Relaxed structures: Ga5P2As3

In Ga5P2As3, every Ga atom was replaced by Al or In. Each began in the structure of Ga5P2As3, and the atoms and the lattice relaxed within its symmetry.

Al5P2As3 (Cm), held on the lattice of Ga5P2As3, relaxed in PBEsol (VASP):
{"group": "Cm", "cell": {"a": 6.822, "b": 3.937, "c": 16.235, "beta": 98.09}, "sites": [["Al", "2a", 0.1016, 0.5, 0.8048], ["Al", "2a", 0.2, 0, 0.6], ["Al", "2a", 0.2984, 0.5, 0.3952], ["Al", "2a", 0.4008, 0, 0.2025], ["Al", "2a", 0.4992, 0.5, 0.9975], ["As", "2a", 0.0499, 0, 0.1496], ["As", "2a", 0.2506, 0, 0.752], ["As", "2a", 0.3491, 0.5, 0.5473], ["P", "2a", 0.1506, 0.5, 0.9517], ["P", "2a", 0.4498, 0, 0.3493]]}
